Crystal record: AuCd2InSe4 (I-42m)

This crystal was derived from AgCd2InSe4 (I-42m) by replacing Ag by Au.

Method
We optimised the atoms and lattice with plane-wave PBEsol in VASP, keeping the symmetry. For comparison we relaxed it with the hybrid HSE06 (VASP), the machine-learned potential PET-OMAD-S+D3(BJ) and r2SCAN (GPAW).

Computing times, on virtual CPUs of a shared Intel Xeon server
Method | k-points | One run
PBEsol (VASP) | 6×6×6 | not given
r2SCAN (GPAW) | 6×6×6 | 5.3 min on 8 CPUs
MS0 (VASP) | 6×6×6 | not given
HSE12s (VASP) | 3×3×3 | not given
HSE06 (VASP) | 3×3×3 | not given
PET-OMAD-S+D3(BJ) | n/a | under 1 s on 1 CPU
One run is the wall time to compute the 8-atom cell from scratch, at fixed geometry with those k-points, plus any analysis of its bands, orbitals and charges, which differs between methods. Semilocal runs correct the energies, forces and stresses of HSE06 (VASP) for a coarse k-mesh, and a single run's time leaves them out.

The HSE06 k-mesh is coarse, which can put its gap about 0.1 eV off.

Structure
The crystal is tetragonal, I-42m (No. 121), with a = 6.066 Å, c = 12.041 Å. Its sites are Se 8i (0.248, 0.248, 0.1218); Au 2a (0, 0, 0); Cd 4d (0, 1/2, 1/4); In 2b (0, 0, 1/2). Cd has 4 Se at 2.64 Å; In has 4 Se at 2.61 Å; Au has 4 Se at 2.58 Å.

Properties
Band gap (eV): PBEsol gives 0.00, HSE06 gives 0.62
Formation energy (eV/atom): PBEsol gives −0.402, HSE06 gives −0.574, PET-OMAD-S+D3(BJ) gives −0.309, r2SCAN gives −0.565
Volume per atom (Å³): PBEsol gives 27.69, HSE06 gives 28.32, PET-OMAD-S+D3(BJ) gives 26.76, r2SCAN gives 28.21
Bulk modulus (GPa): PBEsol gives 56
Shear modulus (GPa): PBEsol gives 13
Debye temperature from elasticity (K): PBEsol gives 158
Highest TO phonon at Γ (cm⁻¹): PBEsol gives 202, PET-OMAD-S+D3(BJ) gives 210, r2SCAN gives 206

It has no band gap in PBEsol.

Stability
At 0 K, PBEsol finds no imaginary vibration at the zone centre, though local-orbital AM05 in the program SIESTA finds a vibration that is very soft or unstable.